Relaxed structures: Ca3Au2Ga7

One point defect at a time was put into Ca3Au2Ga7: Ga-on-Au antisite; Ca interstitial; H interstitial. The perfect cell has 36 atoms. Its lattice was held, and the atoms relaxed.

Ca3Au2Ga7 (C2/m), relaxed in r2SCAN:
{"group": "C2/m", "cell": {"a": 9.641, "b": 5.584, "c": 9.325, "beta": 109.99}, "sites": [["Au", "4i", 0.1623, 0.5, 0.986], ["Ca", "2a", 0, 0, 0], ["Ca", "4i", 0.1434, 0, 0.4295], ["Ga", "2d", 0, 0.5, 0.5], ["Ga", "4i", 0.0892, 0.5, 0.2487], ["Ga", "8j", 0.1694, 0.2401, 0.751]]}

A neutral Ga-on-Au antisite in Ca3Au2Ga7 (C2/m), 36-atom cell, relaxed in r2SCAN:
36
Lattice="0 -3.2005 8.759 8.3763 -4.8205 -0.0072 8.3763 4.8205 0.0072" pbc="T T T"
Ca 5.524 0.036 0.005
Ca 11.229 0.036 0.005
Ca 8.376 4.749 0.009
Au 2.801 -1.604 0.133
Ga 8.376 -1.614 0.078
Au 13.951 -1.604 0.133
Ga 4.24 -2.446 2.185
Ga 6.946 -2.417 2.195
Ga 9.806 -2.417 2.195
Ga 12.513 -2.446 2.185
Ga 8.376 0.036 2.199
Ga 2.802 0.077 2.18
Ga 13.951 0.077 2.18
Ga 7.046 2.386 2.18
Ga 9.707 2.386 2.18
Ca 8.376 -4.801 3.738
Ca 5.594 0.003 3.755
Ca 11.159 0.003 3.755
Ga 2.79 -1.599 4.365
Ga 8.376 -1.594 4.414
Ga 13.963 -1.599 4.365
Ca 5.568 -3.206 5.01
Ca 11.184 -3.206 5.01
Ca 8.376 1.605 5.016
Ga 7.026 -5.591 6.512
Ga 9.727 -5.591 6.512
Ga 8.376 -3.276 6.536
Ga 2.801 -3.26 6.593
Ga 13.952 -3.26 6.593
Ga 4.234 -0.778 6.599
Ga 6.913 -0.761 6.604
Ga 9.839 -0.761 6.604
Ga 12.518 -0.778 6.599
Au 5.688 -6.364 8.634
Au 11.065 -6.364 8.634
Au 8.376 -1.683 8.63

A neutral Ga-on-Au antisite in Ca3Au2Ga7 (C2/m), 36-atom cell, relaxed in PBEsol:
36
Lattice="0 -3.1822 8.7102 8.3212 -4.792 -0.0068 8.3212 4.792 0.0068" pbc="T T T"
Ca 5.493 0.033 0.001
Ca 11.149 0.033 0.001
Ca 8.321 4.727 0.011
Au 2.782 -1.595 0.119
Ga 8.321 -1.605 0.068
Au 13.86 -1.595 0.119
Ga 4.208 -2.43 2.172
Ga 6.902 -2.404 2.19
Ga 9.74 -2.404 2.19
Ga 12.434 -2.43 2.172
Ga 8.321 0.035 2.193
Ga 2.782 0.069 2.169
Ga 13.86 0.069 2.169
Ga 6.994 2.373 2.172
Ga 9.649 2.373 2.172
Ca 8.321 -4.773 3.722
Ca 5.557 0.002 3.739
Ca 11.085 0.002 3.739
Ga 2.773 -1.591 4.342
Ga 13.869 -1.591 4.342
Ga 8.321 -1.583 4.388
Ca 5.532 -3.188 4.979
Ca 11.11 -3.188 4.979
Ca 8.321 1.599 4.986
Ga 6.976 -5.559 6.473
Ga 9.667 -5.559 6.473
Ga 8.321 -3.249 6.498
Ga 2.782 -3.237 6.552
Ga 13.86 -3.237 6.552
Ga 4.204 -0.774 6.558
Ga 6.875 -0.759 6.564
Ga 9.767 -0.759 6.564
Ga 12.438 -0.774 6.558
Au 5.64 -6.331 8.597
Au 11.002 -6.331 8.597
Au 8.321 -1.664 8.597

A neutral Ca interstitial in Ca3Au2Ga7 (C2/m), 36-atom cell, relaxed in r2SCAN:
37
Lattice="0 -3.2005 8.759 8.3763 -4.8205 -0.0072 8.3763 4.8205 0.0072" pbc="T T T"
Ca 5.862 -0.08 0.021
Ca 11.212 -3.212 0.135
Au 13.779 -1.659 0.139
Ca 11.225 0.258 0.108
Au 8.633 -1.658 0.231
Ca 16.552 -0.126 0.23
Au 2.932 -1.391 0.252
Ga 8.335 0.078 2.137
Ga 6.997 2.413 2.109
Ga 4.266 -2.508 2.217
Ga 6.938 -2.398 2.178
Ga 14 0.067 2.205
Ga 9.716 2.363 2.179
Ga 12.562 -2.326 2.434
Ga 9.784 -2.413 2.451
Ga 2.705 0 2.469
Ca 5.497 -0.038 3.702
Ca 11.151 0.099 3.843
Ca 8.398 -4.883 3.867
Ga 2.833 -1.655 4.437
Ga 8.407 -1.593 4.411
Ga 13.972 -1.547 4.423
Ca 7.993 1.408 4.692
Ca 5.728 -3.212 4.91
Ca 11.235 -3.061 5.025
Ga 4.309 -0.741 6.521
Ga 8.205 -3.23 6.566
Ga 13.981 -3.23 6.637
Au 1.22 -2.514 6.571
Ga 12.491 -0.897 6.614
Ga 6.961 -0.796 6.616
Ga 7.3 -5.778 6.675
Ga 10.017 -4.892 6.745
Ga 3.572 -3.323 6.726
Ga 9.804 -0.435 6.653
Au 8.478 -1.568 8.616
Au 5.664 -6.363 8.655

A neutral Ca interstitial in Ca3Au2Ga7 (C2/m), 36-atom cell, relaxed in PBEsol:
37
Lattice="0 -3.1822 8.7102 8.3212 -4.792 -0.0068 8.3212 4.792 0.0068" pbc="T T T"
Ca 5.805 -0.079 0.02
Ca 11.143 -3.197 0.127
Au 13.699 -1.638 0.134
Ca 11.146 0.242 0.105
Au 8.558 -1.66 0.199
Au 2.878 -1.398 0.213
Ca 16.441 -0.125 0.303
Ga 8.294 0.06 2.118
Ga 6.946 2.383 2.097
Ga 4.225 -2.465 2.2
Ga 6.897 -2.383 2.171
Ga 13.892 0.073 2.199
Ga 9.665 2.348 2.171
Ga 9.727 -2.397 2.425
Ga 12.481 -2.326 2.415
Ga 2.714 -0.004 2.451
Ca 5.475 -0.036 3.697
Ca 8.351 -4.839 3.848
Ca 11.094 0.093 3.814
Ga 2.781 -1.656 4.441
Ga 8.357 -1.574 4.391
Ga 13.897 -1.535 4.401
Ca 7.978 1.417 4.639
Ca 5.7 -3.19 4.881
Ca 11.165 -3.032 4.992
Ga 8.17 -3.204 6.536
Ga 4.284 -0.723 6.486
Ga 7.228 -5.731 6.634
Ga 3.534 -3.275 6.645
Ga 13.907 -3.211 6.59
Au 1.146 -2.532 6.62
Ga 12.426 -0.882 6.576
Ga 6.918 -0.771 6.577
Ga 9.74 -0.457 6.61
Ga 9.977 -4.888 6.667
Au 5.611 -6.332 8.62
Au 8.408 -1.564 8.58

A neutral H interstitial in Ca3Au2Ga7 (C2/m), 36-atom cell, relaxed in r2SCAN:
37
Lattice="0 -3.2005 8.759 8.3763 -4.8205 -0.0072 8.3763 4.8205 0.0072" pbc="T T T"
Ca 8.366 -4.814 0.01
Ca 5.594 0.007 0.018
Au 2.792 -1.627 0.135
Au 8.395 -1.611 0.112
Au 13.942 -1.611 0.112
Ga 4.257 -2.419 2.185
Ga 6.934 -2.417 2.178
Ga 9.827 -2.434 2.177
Ga 12.51 -2.434 2.177
Ga 2.792 0.049 2.222
Ga 8.368 0.075 2.174
Ga 13.969 0.075 2.174
Ga 7.026 2.403 2.185
Ga 9.704 2.402 2.192
Ca 8.361 -4.794 3.765
Ca 5.599 0.026 3.773
Ca 11.168 0.021 3.756
Ga 2.792 -1.598 4.365
Ga 8.407 -1.588 4.368
Ga 13.93 -1.588 4.368
Ca 5.566 -3.171 4.982
Ca 11.168 -3.199 5.006
Ca 8.394 1.649 4.989
Ga 9.658 -5.593 6.607
Ga 6.965 -5.539 6.57
Ga 2.792 -3.209 6.558
Ga 8.281 -3.238 6.576
Ga 14.056 -3.238 6.576
Ga 4.303 -0.772 6.614
Ga 6.996 -0.719 6.577
Ga 9.84 -0.715 6.583
Ga 12.497 -0.715 6.583
H 11.168 -4.486 6.767
Au 8.4 -1.585 8.639
Au 13.937 -1.585 8.639
Au 2.792 -1.712 8.684
Ca 11.168 -3.224 8.754

A neutral H interstitial in Ca3Au2Ga7 (C2/m), 36-atom cell, relaxed in PBEsol:
37
Lattice="0 -3.1822 8.7102 8.3212 -4.792 -0.0068 8.3212 4.792 0.0068" pbc="T T T"
Ca 8.313 -4.784 0.012
Ca 5.555 0.008 0.019
Ca 11.095 -0.015 0.002
Au 2.774 -1.605 0.118
Au 8.329 -1.597 0.101
Au 13.861 -1.597 0.101
Ga 4.218 -2.404 2.176
Ga 6.889 -2.405 2.17
Ga 9.757 -2.417 2.163
Ga 12.433 -2.417 2.163
Ga 2.774 0.046 2.208
Ga 8.317 0.069 2.166
Ga 13.872 0.069 2.166
Ga 6.98 2.387 2.177
Ga 9.651 2.388 2.183
Ca 8.307 -4.769 3.746
Ca 11.095 0.021 3.743
Ca 5.561 0.023 3.753
Ga 8.348 -1.582 4.343
Ga 13.841 -1.582 4.343
Ga 2.774 -1.583 4.354
Ca 5.532 -3.159 4.951
Ca 11.095 -3.181 4.961
Ca 8.337 1.633 4.957
Ga 6.926 -5.508 6.529
Ga 2.774 -3.202 6.526
Ga 8.247 -3.217 6.538
Ga 13.942 -3.217 6.538
Ga 6.943 -0.716 6.536
Ga 9.77 -0.732 6.544
Ga 12.42 -0.732 6.544
Ga 9.604 -5.575 6.565
Ga 4.265 -0.782 6.572
H 11.095 -4.414 6.736
Au 2.774 -1.683 8.64
Au 8.336 -1.573 8.603
Au 13.854 -1.573 8.603
